Computed properties of AuPt2Sn (P4/mmm)

This crystal was derived from RhNi2Sn (P4/mmm) by replacing Ni by Pt, then replacing Rh by Au.

Structure relaxed by r2SCAN in our DFT code. Also run on that structure: PBEsol+SOC (VASP). Relaxed separately: the hybrid HSE06 (our DFT code) and PBEsol (our DFT code).

Computing times, on virtual CPUs of a shared Intel Xeon server
Method | k-points | One run
r2SCAN (our DFT code) | 9×9×9 | 1.8 min on 1 CPU
r2SCAN (VASP) | 9×9×9 | not given
PBEsol (our DFT code) | 9×9×9 | 1.8 min on 1 CPU
PBEsol+SOC (VASP) | 9×9×9 | not given
MVS (VASP) | 9×9×9 | not given
r2SCAN+rVV10 (our DFT code) | 9×9×9 | 50 s on 1 CPU
HSE06 (our DFT code) | 7×7×7 | 1.8 min on 2 CPUs
RPA@r2SCAN (VASP) | n/a | not given
One run is the wall time to compute the 4-atom cell from scratch, at fixed geometry with those k-points, plus any analysis of its bands, orbitals and charges, which differs between methods. The RPA's time for a cell covers about twenty starts of its program, on the primitive cell and several k-meshes, which count as one run.

The Fermi velocity is from interpolated bands, which at times puts it 10 to 20% too low. HSE06 tends to make a metal's bands too wide and its moments too large, so a GGA is often nearer to measurement. The density of states is a broadened average over interpolated bands, and can be 20% or more from the value at the Fermi level itself.

The crystal is tetragonal (P4/mmm). Its primitive cell in POSCAR format:
AuPt2Sn
1.0
2.9091 0 2.9091
2.9091 0 -2.9091
0 4.0215 0
Pt Au Sn
2 1 1
Direct
0 0.5 0.5
0.5 0 0.5
0 0 0
0.5 0.5 0

Formation energy (eV/atom): r2SCAN gives −0.197, HSE06 gives −0.314, PBEsol gives −0.225
Volume per atom (Å³): r2SCAN gives 17.02, HSE06 gives 16.91, PBEsol gives 16.73
Bulk modulus (GPa): HSE06 gives 189, PBEsol gives 197
Density of states at E_F (states/eV per atom): r2SCAN gives 0.44, HSE06 gives 0.38, PBEsol gives 0.50, PBEsol+SOC gives 0.52
Shear modulus (GPa): HSE06 gives 31
Debye temperature from elasticity (K): HSE06 gives 176
Highest phonon at Γ (cm⁻¹): r2SCAN gives 154, HSE06 gives 158, PBEsol gives 160
Mean Fermi velocity (10⁵ m/s): r2SCAN gives 5.9, HSE06 gives 7.1, PBEsol gives 5.1

It has no band gap in r2SCAN. It has none in HSE06 either.

At 0 K, r2SCAN finds no imaginary vibration at the zone centre. The RPA's numerical error is about 5 meV per atom in a crystal with a clear gap and 15 in one without, or at times three times that, so it doesn't resolve smaller differences. In RPA@r2SCAN (VASP), at the r2SCAN geometry, this crystal's formation energy from the elements is −0.244 eV/atom.